Magnetic moments of Na2Fe2O3F2 (C2/m)

The starting structure is that of K2Al2O3F2 (C2/m), with Al replaced by Fe, and K replaced by Na.

Method
VASP relaxed the atoms and the lattice in PBE+U, with PBE PAW potentials (O, F, Na_pv, Fe_pv), a 520 eV cutoff, Gaussian smearing of 0.05 eV, U = 5.3 eV on Fe d and 3×3×4 k-points along the computed cell's own vectors. r2SCAN was run once at that geometry, with no U, from the same starting spins. The spins are collinear and spin–orbit coupling is left out, so no moment has an orbital part. An atom's moment is the part within a sphere round it, so the atoms' moments needn't add up to the cell's. In a test, such moments on V to Ni lay typically 0.2 to 0.4 μB from measured ordered moments. In a test, a search of spin orders like the one below ended with antiparallel spins for three in four known antiferromagnets, and with parallel ones for seven in eight ferromagnets.

Computing times, on virtual CPUs of a shared Intel Xeon server
Method | k-points | Work | Runs | Total CPU time
PBE+U (VASP) | 3×3×4 | 1 cell of 18 atoms, relaxed | 8 | 2.3 h
r2SCAN (VASP) | 3×3×4 | 1 cell of 18 atoms, fixed geometry | 1 | 55 min
A total includes any relaxation, mostly from another method's geometry, and further runs for band edges, spin states, other properties or references, whose cells and meshes can differ.

A machine-learned potential finds that the relaxed structure, once disturbed, distorts and gains about 14 meV per atom or more. The PBE+U formation energy is against the pure elements, each relaxed by the same method but with no U on Fe. It includes the fitted corrections of Wang et al. (2021) that the Materials Project uses: −0.687 eV for each O, −0.462 eV for each F and −2.256 eV for each Fe. In a test on known compounds, such values lay typically 0.05 eV per atom from measured enthalpies, and over 0.18 in one case of ten. It doesn't show whether the crystal is stable against other compounds.

Structure
The crystal is monoclinic (C2/m). Its 18-atom cell in JSON:
{"lattice_angstrom": [[5.9584, -4.1392, -0.0026], [5.9584, 4.1392, -0.0026], [-0.1477, 0.0, 5.689]], "species": ["O", "O", "O", "O", "O", "O", "F", "F", "F", "F", "Na", "Na", "Na", "Na", "Fe", "Fe", "Fe", "Fe"], "fractional": [[0.5, 0.0, 0.0], [0.8887, 0.8887, 0.7338], [0.3043, 0.6957, 0.0], [0.0, 0.5, 0.0], [0.6957, 0.3043, 0.0], [0.1113, 0.1113, 0.2662], [0.474, 0.8081, 0.4533], [0.1919, 0.526, 0.5467], [0.8081, 0.474, 0.4533], [0.526, 0.1919, 0.5467], [0.7946, 0.7946, 0.3636], [0.5886, 0.5886, 0.756], [0.4114, 0.4114, 0.244], [0.2054, 0.2054, 0.6364], [0.3327, 0.911, 0.1664], [0.089, 0.6673, 0.8336], [0.911, 0.3327, 0.1664], [0.6673, 0.089, 0.8336]]}

Spin moments in μB, in the same order of atoms:
PBE+U: 0.00 0.00 0.25 0.00 −0.25 0.00 0.08 0.08 −0.08 −0.08 0.00 0.00 0.00 0.00 4.18 4.18 −4.18 −4.18
r2SCAN: 0.00 0.00 0.33 0.00 −0.33 0.00 0.10 0.10 −0.10 −0.10 0.00 0.00 0.00 0.00 3.94 3.94 −3.94 −3.94

Results
Net spin moment of the 18-atom cell: PBE+U gives 0.00 μB, r2SCAN gives 0.00 μB
Formation energy: PBE+U gives −2.104 eV/atom
Volume: PBE+U gives 15.59 Å³ per atom

In PBE+U the state given has antiparallel spins that cancel, and a gap at the computed k-points. Its spins started with sizes of 5 μB on Fe. The crystal was first relaxed from a start with parallel spins, and two other patterns of signs were then tried at that geometry. The lower lay 177 meV per atom of Fe below the first state, so it was relaxed in its turn and is the one given. The first had parallel spins, with a net moment of 20.00 μB for this cell. An order that wasn't tried may lie lower. The relaxation kept the symmetry of the atoms and their starting spins. Any distortions of under 0.02 Å were then averaged out.